Relaxed structures: NbN

Superlattices of NbN and VN were built with (10-10) interfaces. Each has n planes of Nb and then n of V, and n was varied. Each stands free: its atoms and lattice relaxed, so the two kinds of layer share one in-plane lattice. The two pure crystals are given unstrained, in the same structure.

NbN (P-6m2), relaxed in AM05 (VASP):
{"group": "P-6m2", "cell": {"a": 2.929, "c": 2.851}, "sites": [["N", "1b", 0, 0, 0.5], ["Nb", "1e", "2/3", "1/3", 0]]}

NbN (P-6m2), relaxed in HSEsol (our DFT code):
{"group": "P-6m2", "cell": {"a": 2.919, "c": 2.845}, "sites": [["N", "1b", 0, 0, 0.5], ["Nb", "1e", "2/3", "1/3", 0]]}

NbN (P-6m2), relaxed in rev-vdW-DF2 (CP2K):
{"group": "P-6m2", "cell": {"a": 2.952, "c": 2.878}, "sites": [["N", "1b", 0, 0, 0.5], ["Nb", "1e", "2/3", "1/3", 0]]}

NbVN2 (Pmm2), 1 + 1 superlattice, relaxed in PBEsol (our DFT code):
{"group": "Pmm2", "cell": {"a": 2.75, "b": 2.838, "c": 4.894}, "sites": [["N", "1c", 0.5, 0, 0.3203], ["N", "1d", 0.5, 0.5, 0.8452], ["Nb", "1b", 0, 0.5, 0.5013], ["V", "1a", 0, 0, 0.9999]]}

NbVN2 (Pmm2), 1 + 1 superlattice, relaxed in AM05 (VASP):
{"group": "Pmm2", "cell": {"a": 2.746, "b": 2.833, "c": 4.885}, "sites": [["N", "1c", 0.5, 0, 0.3208], ["N", "1d", 0.5, 0.5, 0.8448], ["Nb", "1b", 0, 0.5, 0.5013], ["V", "1a", 0, 0, 0.9998]]}

NbVN2 (Pmm2), 1 + 1 superlattice, relaxed in r2SCAN (our DFT code):
{"group": "Pmm2", "cell": {"a": 2.767, "b": 2.858, "c": 4.92}, "sites": [["N", "1c", 0.5, 0, 0.3217], ["N", "1d", 0.5, 0.5, 0.8441], ["Nb", "1b", 0, 0.5, 0.5015], ["V", "1a", 0, 0, 0.9993]]}

NbVN2 (Pmm2), 1 + 1 superlattice, relaxed in rMS-RPBEl (VASP):
{"group": "Pmm2", "cell": {"a": 2.771, "b": 2.862, "c": 4.932}, "sites": [["N", "1c", 0.5, 0, 0.3227], ["N", "1d", 0.5, 0.5, 0.8433], ["Nb", "1b", 0, 0.5, 0.5014], ["V", "1a", 0, 0, 0.9993]]}

NbVN2 (Pmm2), 1 + 1 superlattice, relaxed in HSE06 (our DFT code):
{"group": "Pmm2", "cell": {"a": 2.751, "b": 2.841, "c": 4.877}, "sites": [["N", "1c", 0.5, 0, 0.3227], ["N", "1d", 0.5, 0.5, 0.8437], ["Nb", "1b", 0, 0.5, 0.5016], ["V", "1a", 0, 0, 0.9987]]}

NbVN2 (Pmm2), 1 + 1 superlattice, relaxed in HSEsol (our DFT code):
{"group": "Pmm2", "cell": {"a": 2.736, "b": 2.823, "c": 4.849}, "sites": [["N", "1c", 0.5, 0, 0.3216], ["N", "1d", 0.5, 0.5, 0.8445], ["Nb", "1b", 0, 0.5, 0.5015], ["V", "1a", 0, 0, 0.999]]}

NbVN2 (Pmm2), 1 + 1 superlattice, relaxed in rev-vdW-DF2 (CP2K):
{"group": "Pmm2", "cell": {"a": 2.771, "b": 2.859, "c": 4.924}, "sites": [["N", "1c", 0.5, 0, 0.3211], ["N", "1d", 0.5, 0.5, 0.8447], ["Nb", "1b", 0, 0.5, 0.5014], ["V", "1a", 0, 0, 0.9995]]}

NbVN2 (Pmm2), 2 + 2 superlattice, relaxed in PBEsol (our DFT code):
{"group": "Pmm2", "cell": {"a": 2.748, "b": 2.839, "c": 9.792}, "sites": [["N", "1c", 0.5, 0, 0.1527], ["N", "1c", 0.5, 0, 0.6796], ["N", "1d", 0.5, 0.5, 0.4173], ["N", "1d", 0.5, 0.5, 0.9155], ["Nb", "1a", 0, 0, 0.5085], ["Nb", "1b", 0, 0.5, 0.2425], ["V", "1a", 0, 0, 0.9922], ["V", "1b", 0, 0.5, 0.7584]]}

NbVN2 (Pmm2), 2 + 2 superlattice, relaxed in AM05 (VASP):
{"group": "Pmm2", "cell": {"a": 2.745, "b": 2.834, "c": 9.775}, "sites": [["N", "1c", 0.5, 0, 0.1531], ["N", "1c", 0.5, 0, 0.6793], ["N", "1d", 0.5, 0.5, 0.4173], ["N", "1d", 0.5, 0.5, 0.9155], ["Nb", "1a", 0, 0, 0.5084], ["Nb", "1b", 0, 0.5, 0.2426], ["V", "1a", 0, 0, 0.9922], ["V", "1b", 0, 0.5, 0.7583]]}

NbVN2 (Pmm2), 2 + 2 superlattice, relaxed in r2SCAN (our DFT code):
{"group": "Pmm2", "cell": {"a": 2.765, "b": 2.859, "c": 9.844}, "sites": [["N", "1c", 0.5, 0, 0.1535], ["N", "1c", 0.5, 0, 0.679], ["N", "1d", 0.5, 0.5, 0.4176], ["N", "1d", 0.5, 0.5, 0.9153], ["Nb", "1a", 0, 0, 0.5085], ["Nb", "1b", 0, 0.5, 0.2426], ["V", "1a", 0, 0, 0.9921], ["V", "1b", 0, 0.5, 0.7582]]}

NbVN2 (Pmm2), 2 + 2 superlattice, relaxed in HSE06 (our DFT code):
{"group": "Pmm2", "cell": {"a": 2.749, "b": 2.843, "c": 9.75}, "sites": [["N", "1c", 0.5, 0, 0.1537], ["N", "1c", 0.5, 0, 0.6791], ["N", "1d", 0.5, 0.5, 0.4175], ["N", "1d", 0.5, 0.5, 0.9154], ["Nb", "1a", 0, 0, 0.5084], ["Nb", "1b", 0, 0.5, 0.2425], ["V", "1a", 0, 0, 0.9918], ["V", "1b", 0, 0.5, 0.7582]]}

NbVN2 (Pmm2), 2 + 2 superlattice, relaxed in HSEsol (our DFT code):
{"group": "Pmm2", "cell": {"a": 2.734, "b": 2.826, "c": 9.696}, "sites": [["N", "1c", 0.5, 0, 0.153], ["N", "1c", 0.5, 0, 0.6796], ["N", "1d", 0.5, 0.5, 0.4175], ["N", "1d", 0.5, 0.5, 0.9155], ["Nb", "1a", 0, 0, 0.5086], ["Nb", "1b", 0, 0.5, 0.2423], ["V", "1a", 0, 0, 0.9918], ["V", "1b", 0, 0.5, 0.7584]]}

NbVN2 (Pmm2), 3 + 3 superlattice, relaxed in PBEsol (our DFT code):
{"group": "Pmm2", "cell": {"a": 2.748, "b": 2.836, "c": 14.703}, "sites": [["N", "1c", 0.5, 0, 0.0968], ["N", "1c", 0.5, 0, 0.4498], ["N", "1c", 0.5, 0, 0.7818], ["N", "1d", 0.5, 0.5, 0.2731], ["N", "1d", 0.5, 0.5, 0.6248], ["N", "1d", 0.5, 0.5, 0.9387], ["Nb", "1a", 0, 0, 0.3335], ["Nb", "1b", 0, 0.5, 0.1566], ["Nb", "1b", 0, 0.5, 0.5108], ["V", "1a", 0, 0, 0.6774], ["V", "1a", 0, 0, 0.9897], ["V", "1b", 0, 0.5, 0.8338]]}

NbVN2 (Pmm2), 3 + 3 superlattice, relaxed in AM05 (VASP):
{"group": "Pmm2", "cell": {"a": 2.745, "b": 2.831, "c": 14.679}, "sites": [["N", "1c", 0.5, 0, 0.0971], ["N", "1c", 0.5, 0, 0.4497], ["N", "1c", 0.5, 0, 0.7817], ["N", "1d", 0.5, 0.5, 0.2732], ["N", "1d", 0.5, 0.5, 0.6245], ["N", "1d", 0.5, 0.5, 0.9388], ["Nb", "1a", 0, 0, 0.3335], ["Nb", "1b", 0, 0.5, 0.1568], ["Nb", "1b", 0, 0.5, 0.5106], ["V", "1a", 0, 0, 0.6772], ["V", "1a", 0, 0, 0.9898], ["V", "1b", 0, 0.5, 0.8338]]}

NbVN2 (Pmm2), 3 + 3 superlattice, relaxed in r2SCAN (our DFT code):
{"group": "Pmm2", "cell": {"a": 2.765, "b": 2.857, "c": 14.78}, "sites": [["N", "1c", 0.5, 0, 0.0974], ["N", "1c", 0.5, 0, 0.45], ["N", "1c", 0.5, 0, 0.7815], ["N", "1d", 0.5, 0.5, 0.2733], ["N", "1d", 0.5, 0.5, 0.6243], ["N", "1d", 0.5, 0.5, 0.9386], ["Nb", "1a", 0, 0, 0.3335], ["Nb", "1b", 0, 0.5, 0.1568], ["Nb", "1b", 0, 0.5, 0.5106], ["V", "1a", 0, 0, 0.6772], ["V", "1a", 0, 0, 0.9897], ["V", "1b", 0, 0.5, 0.8338]]}

NbVN2 (Pmm2), 3 + 3 superlattice, relaxed in HSE06 (our DFT code):
{"group": "Pmm2", "cell": {"a": 2.748, "b": 2.84, "c": 14.643}, "sites": [["N", "1c", 0.5, 0, 0.0974], ["N", "1c", 0.5, 0, 0.4501], ["N", "1c", 0.5, 0, 0.7817], ["N", "1d", 0.5, 0.5, 0.2732], ["N", "1d", 0.5, 0.5, 0.6244], ["N", "1d", 0.5, 0.5, 0.9386], ["Nb", "1a", 0, 0, 0.3334], ["Nb", "1b", 0, 0.5, 0.1567], ["Nb", "1b", 0, 0.5, 0.5106], ["V", "1a", 0, 0, 0.6772], ["V", "1a", 0, 0, 0.9895], ["V", "1b", 0, 0.5, 0.8338]]}

NbVN2 (Pmm2), 3 + 3 superlattice, relaxed in HSEsol (our DFT code):
{"group": "Pmm2", "cell": {"a": 2.733, "b": 2.823, "c": 14.562}, "sites": [["N", "1c", 0.5, 0, 0.0968], ["N", "1c", 0.5, 0, 0.4501], ["N", "1c", 0.5, 0, 0.7819], ["N", "1d", 0.5, 0.5, 0.2731], ["N", "1d", 0.5, 0.5, 0.6249], ["N", "1d", 0.5, 0.5, 0.9386], ["Nb", "1a", 0, 0, 0.3334], ["Nb", "1b", 0, 0.5, 0.1564], ["Nb", "1b", 0, 0.5, 0.5109], ["V", "1a", 0, 0, 0.6775], ["V", "1a", 0, 0, 0.9893], ["V", "1b", 0, 0.5, 0.8338]]}

VN (P-6m2), relaxed in AM05 (VASP):
{"group": "P-6m2", "cell": {"a": 2.708, "c": 2.62}, "sites": [["N", "1b", 0, 0, 0.5], ["V", "1e", "2/3", "1/3", 0]]}

VN (P-6m2), relaxed in HSEsol (our DFT code):
{"group": "P-6m2", "cell": {"a": 2.685, "c": 2.601}, "sites": [["N", "1b", 0, 0, 0.5], ["V", "1e", "2/3", "1/3", 0]]}

VN (P-6m2), relaxed in rev-vdW-DF2 (CP2K):
{"group": "P-6m2", "cell": {"a": 2.731, "c": 2.641}, "sites": [["N", "1b", 0, 0, 0.5], ["V", "1e", "2/3", "1/3", 0]]}
